Tetragonal LaTiPt2Al from first principles

This crystal was modelled from SrTiPt2Al (I-4m2) by replacing Sr by La.

Method
We optimised the atoms and lattice with plane-wave r2SCAN in our DFT code, keeping the symmetry. For comparison we relaxed it with PBEsol (our DFT code).

Computing times, on virtual CPUs of a shared AMD EPYC server
Method | k-points | One run
r2SCAN (our DFT code) | 9×9×9 | 48 s on 1 CPU
PBEsol (our DFT code) | 9×9×9 | 36 s on 1 CPU
SCAN (GPAW) | 9×9×9 | not given
r2SCAN-L (VASP) | 9×9×9 | not given
HSE06 (our DFT code) | 7×7×7 | 48 s on 4 CPUs
One run is the wall time to compute the 5-atom cell from scratch, at fixed geometry with those k-points, plus any analysis of its bands, orbitals and charges, which differs between methods.

The plasma energy is the unscreened one, from the bands' slopes on the Fermi surface, which was sampled on a fine grid of its own, and not on the k-mesh. It is not the plasmon's energy, which is shifted by transitions between bands. Among metals that have been measured, Drude fits to optical data mostly come within 10% of such values for simple and noble metals. They are up to about 40% lower for transition metals and their compounds, and lower still for strongly correlated ones. The mean over directions is a root mean square, and can be far from the value in any one direction: here the values in the basal plane and along c differ by a factor of up to 2.2. Spin-orbit coupling can matter with Pt: in tests on metals with 5d elements, it lowered the plasma energy by 5% typically and 17% at most. The resistivity is only the part that phonons cause in a perfect, ordered crystal, by the Boltzmann equation with harmonic phonons and no thermal expansion. In tests, half of 74 compounds measured 1.1 to 2 times r2SCAN's value, or 1.2 to 2.1 times PBEsol's, in part from their defects. A quarter measured more, carbides often several times as much, and a few about a third less than was computed. Spin-orbit coupling is left out, and can matter with Pt: in tests with Ta, W, Re, Ir and Pt, leaving it out put the resistivity 4 to 36% low. With a mean free path under about 3 nm a real metal's resistivity begins to saturate. That is left out, and may be why PBEsol puts titanium's and vanadium's about 25% high. Vanadium's is 60% high in r2SCAN, which makes its coupling too strong. The mean over directions is the inverse of the mean conductivity, and is near a polycrystal's value.

Structure
Tetragonal, I-4m2 (No. 119), with a = 4.173 Å, c = 11.531 Å
Al 2d (1/2, 0, 1/4)
Ti 2c (0, 1/2, 1/4)
La 2a (0, 0, 0)
Pt 4e (0, 0, 0.3817)

Stability
At 0 K, r2SCAN finds no imaginary vibration in a supercell of 135 atoms.

Properties
Property | Method and value
Formation energy (eV/atom) | r2SCAN gives −1.103, PBEsol gives −0.985
Volume per atom (Å³) | r2SCAN gives 20.08, PBEsol gives 19.60
Resistivity from phonons at 300 K (mean over directions), in μΩ cm | r2SCAN gives 77.7, PBEsol gives 75.4
Drude plasma energy (mean over directions), in eV | r2SCAN gives 3.00, PBEsol gives 2.93

It has no band gap in r2SCAN. It has none in HSE06 either.